Relaxed structures: TiO2

In TiO2, one Ti atom in 10 was replaced by Zn, Ru or Pt. All runs used one cell of 30 atoms, in which the atoms and the lattice relaxed.

TiO2 (I41/amd), relaxed in vdW-DF3-opt2 (Quantum ESPRESSO):
{"group": "I4_1/amd", "origin": 2, "cell": {"a": 3.794, "c": 9.562}, "sites": [["O", "8e", 0, 0.25, 0.1667], ["Ti", "4b", 0, 0.25, 0.375]]}

TiO2 (I41/amd), relaxed in B3LYP (our DFT code):
{"group": "I4_1/amd", "origin": 2, "cell": {"a": 3.78, "c": 9.707}, "sites": [["O", "8e", 0, 0.25, 0.1695], ["Ti", "4b", 0, 0.25, 0.375]]}

Zn substituting for Ti in TiO2 (I41/amd), 1 in 10, spin-polarized, relaxed in r2SCAN (our DFT code):
{"group": "I-4", "cell": {"a": 8.448, "c": 9.657}, "sites": [["O", "4e", 0, 0, 0.2723], ["O", "4f", 0, 0.5, 0.5426], ["O", "8g", 0.0983, 0.3032, 0.208], ["O", "8g", 0.0985, 0.8004, 0.0397], ["O", "8g", 0.1034, 0.7998, 0.4513], ["O", "8g", 0.1067, 0.3042, 0.7946], ["Ti", "2d", 0, 0.5, 0.75], ["Ti", "8g", 0.0965, 0.8018, 0.2486], ["Ti", "8g", 0.1043, 0.3019, 0.9996], ["Zn", "2b", 0, 0, 0.5]]}

Zn substituting for Ti in TiO2 (I41/amd), 1 in 10, spin-polarized, relaxed in PBEsol (our DFT code):
{"group": "I-4", "cell": {"a": 8.437, "c": 9.622}, "sites": [["O", "4e", 0, 0, 0.2731], ["O", "4f", 0, 0.5, 0.5423], ["O", "8g", 0.098, 0.3029, 0.2092], ["O", "8g", 0.0986, 0.8007, 0.04], ["O", "8g", 0.1041, 0.7985, 0.4516], ["O", "8g", 0.106, 0.304, 0.7939], ["Ti", "2d", 0, 0.5, 0.75], ["Ti", "8g", 0.0972, 0.8014, 0.2486], ["Ti", "8g", 0.1043, 0.3016, 0.9996], ["Zn", "2b", 0, 0, 0.5]]}

Zn substituting for Ti in TiO2 (I41/amd), 1 in 10, spin-polarized, relaxed in HSE06 (our DFT code):
{"group": "I-4", "cell": {"a": 8.382, "c": 9.745}, "sites": [["O", "4e", 0, 0, 0.267], ["O", "4f", 0, 0.5, 0.5444], ["O", "8g", 0.0961, 0.3055, 0.2017], ["O", "8g", 0.0973, 0.8037, 0.0367], ["O", "8g", 0.1027, 0.8035, 0.4478], ["O", "8g", 0.1121, 0.3064, 0.7984], ["Ti", "2d", 0, 0.5, 0.75], ["Ti", "8g", 0.0964, 0.8033, 0.2484], ["Ti", "8g", 0.104, 0.3045, 0.0015], ["Zn", "2b", 0, 0, 0.5]]}

Ru substituting for Ti in TiO2 (I41/amd), 1 in 10, spin-polarized, relaxed in r2SCAN (our DFT code):
{"group": "I-4", "cell": {"a": 8.503, "c": 9.516}, "sites": [["O", "4e", 0, 0, 0.2957], ["O", "4f", 0, 0.5, 0.5428], ["O", "8g", 0.0986, 0.2994, 0.791], ["O", "8g", 0.0987, 0.8014, 0.0441], ["O", "8g", 0.1002, 0.2995, 0.2099], ["O", "8g", 0.1039, 0.7958, 0.4595], ["Ru", "2b", 0, 0, 0.5], ["Ti", "2d", 0, 0.5, 0.75], ["Ti", "8g", 0.0999, 0.2999, 0.9981], ["Ti", "8g", 0.1027, 0.7957, 0.2499]]}

Ru substituting for Ti in TiO2 (I41/amd), 1 in 10, spin-polarized, relaxed in PBEsol (our DFT code):
{"group": "I-4", "cell": {"a": 8.483, "c": 9.474}, "sites": [["O", "4e", 0, 0, 0.2956], ["O", "4f", 0, 0.5, 0.5423], ["O", "8g", 0.0985, 0.8013, 0.0437], ["O", "8g", 0.0985, 0.2993, 0.7905], ["O", "8g", 0.1007, 0.2996, 0.21], ["O", "8g", 0.1032, 0.7967, 0.4604], ["Ru", "2b", 0, 0, 0.5], ["Ti", "2d", 0, 0.5, 0.75], ["Ti", "8g", 0.1007, 0.3004, 0.9983], ["Ti", "8g", 0.1027, 0.7958, 0.2491]]}

Ru substituting for Ti in TiO2 (I41/amd), 1 in 10, spin-polarized, relaxed in B3LYP (our DFT code):
{"group": "I-4", "cell": {"a": 8.51, "c": 9.652}, "sites": [["O", "4e", 0, 0, 0.2981], ["O", "4f", 0, 0.5, 0.545], ["O", "8g", 0.0986, 0.8014, 0.0462], ["O", "8g", 0.0987, 0.2994, 0.7931], ["O", "8g", 0.0998, 0.2993, 0.2086], ["O", "8g", 0.1047, 0.7943, 0.457], ["Ru", "2b", 0, 0, 0.5], ["Ti", "2d", 0, 0.5, 0.75], ["Ti", "8g", 0.0996, 0.2995, 0.9977], ["Ti", "8g", 0.1027, 0.7951, 0.2505]]}

Ru substituting for Ti in TiO2 (I41/amd), 1 in 10, spin-polarized, relaxed in HSE06 (our DFT code):
{"group": "I-4", "cell": {"a": 8.46, "c": 9.528}, "sites": [["O", "4e", 0, 0, 0.2972], ["O", "4f", 0, 0.5, 0.5441], ["O", "8g", 0.0988, 0.2994, 0.7922], ["O", "8g", 0.0988, 0.8015, 0.0453], ["O", "8g", 0.0999, 0.2995, 0.2088], ["O", "8g", 0.1042, 0.7951, 0.4581], ["Ru", "2b", 0, 0, 0.5], ["Ti", "2d", 0, 0.5, 0.75], ["Ti", "8g", 0.0998, 0.2996, 0.9981], ["Ti", "8g", 0.1027, 0.7958, 0.2505]]}

Pt substituting for Ti in TiO2 (I41/amd), 1 in 10, relaxed in r2SCAN (our DFT code):
{"group": "I-4", "cell": {"a": 8.508, "c": 9.527}, "sites": [["O", "4e", 0, 0, 0.2903], ["O", "4f", 0, 0.5, 0.5431], ["O", "8g", 0.0979, 0.8021, 0.0442], ["O", "8g", 0.1007, 0.3004, 0.7911], ["O", "8g", 0.1011, 0.3019, 0.208], ["O", "8g", 0.1041, 0.7955, 0.4614], ["Pt", "2b", 0, 0, 0.5], ["Ti", "2d", 0, 0.5, 0.75], ["Ti", "8g", 0.0997, 0.3001, 0.9964], ["Ti", "8g", 0.0999, 0.7964, 0.2488]]}

Pt substituting for Ti in TiO2 (I41/amd), 1 in 10, relaxed in PBEsol (our DFT code):
{"group": "I-4", "cell": {"a": 8.489, "c": 9.501}, "sites": [["O", "4e", 0, 0, 0.2904], ["O", "4f", 0, 0.5, 0.5429], ["O", "8g", 0.0977, 0.8023, 0.0439], ["O", "8g", 0.1012, 0.3006, 0.7909], ["O", "8g", 0.1013, 0.3022, 0.2079], ["O", "8g", 0.1042, 0.796, 0.4617], ["Pt", "2b", 0, 0, 0.5], ["Ti", "2d", 0, 0.5, 0.75], ["Ti", "8g", 0.1, 0.3004, 0.9964], ["Ti", "8g", 0.1, 0.7962, 0.2482]]}

Pt substituting for Ti in TiO2 (I41/amd), 1 in 10, relaxed in vdW-DF3-opt2 (Quantum ESPRESSO):
{"group": "I-4", "cell": {"a": 8.545, "c": 9.508}, "sites": [["O", "4e", 0, 0, 0.2885], ["O", "4f", 0, 0.5, 0.542], ["O", "8g", 0.0979, 0.8022, 0.0429], ["O", "8g", 0.1009, 0.3019, 0.2089], ["O", "8g", 0.101, 0.3006, 0.7902], ["O", "8g", 0.1043, 0.7956, 0.4618], ["Pt", "2b", 0, 0, 0.5], ["Ti", "2d", 0, 0.5, 0.75], ["Ti", "8g", 0.0994, 0.3002, 0.9964], ["Ti", "8g", 0.1, 0.7962, 0.2485]]}

Pt substituting for Ti in TiO2 (I41/amd), 1 in 10, relaxed in B3LYP (our DFT code):
{"group": "I-4", "cell": {"a": 8.516, "c": 9.661}, "sites": [["O", "4e", 0, 0, 0.2921], ["O", "4f", 0, 0.5, 0.5452], ["O", "8g", 0.0979, 0.8017, 0.0464], ["O", "8g", 0.1004, 0.3003, 0.7933], ["O", "8g", 0.101, 0.3017, 0.2069], ["O", "8g", 0.1044, 0.7945, 0.4595], ["Pt", "2b", 0, 0, 0.5], ["Ti", "2d", 0, 0.5, 0.75], ["Ti", "8g", 0.0995, 0.796, 0.2488], ["Ti", "8g", 0.0997, 0.3001, 0.996]]}

Pt substituting for Ti in TiO2 (I41/amd), 1 in 10, relaxed in HSE06 (our DFT code):
{"group": "I-4", "cell": {"a": 8.466, "c": 9.53}, "sites": [["O", "4e", 0, 0, 0.2916], ["O", "4f", 0, 0.5, 0.5444], ["O", "8g", 0.0981, 0.8019, 0.0455], ["O", "8g", 0.1005, 0.3001, 0.7921], ["O", "8g", 0.101, 0.3018, 0.207], ["O", "8g", 0.1038, 0.7953, 0.4609], ["Pt", "2b", 0, 0, 0.5], ["Ti", "2d", 0, 0.5, 0.75], ["Ti", "8g", 0.0999, 0.7966, 0.249], ["Ti", "8g", 0.1, 0.3002, 0.9965]]}
